Monoclinic Ba4SbTe2I from first principles

This crystal was modelled from Ba4SbTe2Cl (I4/mmm) by replacing Cl by I, then rearranging the I and Te atoms into a pattern of space group P2.

The geometry is from HSE06 (VASP, 520 eV cutoff) under symmetry constraints. Values from r2SCAN (VASP) and the machine-learned potential PET-OMat-S follow a separate relaxation.

Computing times, on virtual CPUs of a shared Intel Xeon server
Method | k-points | One run
HSE06 (VASP) | 2×2×2 | 9.5 min on 16 CPUs
r2SCAN (VASP) | 3×3×3 | 9.1 min on 8 CPUs
HSE03 (VASP) | 2×2×2 | 5.2 min on 16 CPUs
PET-OMat-S | n/a | under 1 s on 1 CPU
One run is the wall time to compute the 16-atom cell from scratch, at fixed geometry with those k-points, plus any analysis of its bands, orbitals and charges, which differs between methods. Semilocal runs correct the energies, forces and stresses of HSE06 (VASP) for a coarse k-mesh, and a single run's time leaves them out.

Spin-orbit coupling is left out of the properties listed below, though the crystal holds I, Sb and Te. The formation energy's elemental references include the I2 molecule. The HSE06 k-mesh is coarse, which can put its gap about 0.05 eV off.

Method | Band gap (eV) | Formation energy (eV/atom) | Volume per atom (Å³) | Bulk modulus (GPa)
HSE06 | 1.15 | −1.833 | 44.58 | n/a
r2SCAN | 0.85 | −1.920 | 44.85 | n/a
PET-OMat-S | n/a | −1.615 | 45.45 | 24

In HSE06 the gap is nearly direct in this ordered cell; the valence edge is mainly Sb p; the conduction edge is mainly Ba d. PBEsol in the program VASP disagrees on the band gap, giving 0.42 eV.

At 0 K, PET-OMat-S finds no imaginary vibration in a supercell of 64 atoms.

The crystal is monoclinic (P2). Its primitive cell in extended XYZ format, in Å:
16
Lattice="3.5364 3.5364 -7.1154 3.5379 3.5379 7.1169 7.0839 -7.0839 0" pbc="T T T"
I 10.608 -3.533 0.001
I 7.1 -3.562 3.558
Te 3.553 -3.553 0
Te 3.526 0.01 -3.558
Te 3.518 0.02 3.558
Te 7.097 -3.561 -3.558
Sb 7.066 -7.066 0
Sb 7.102 -0.028 0.001
Ba 6.976 -3.533 -0.121
Ba 7.18 3.519 -0.025
Ba 3.555 -0.106 0.027
Ba 10.607 0.098 0.122
Ba 3.545 3.431 -3.771
Ba 7.066 0.101 3.445
Ba 3.644 3.529 3.773
Ba 6.974 0.009 -3.444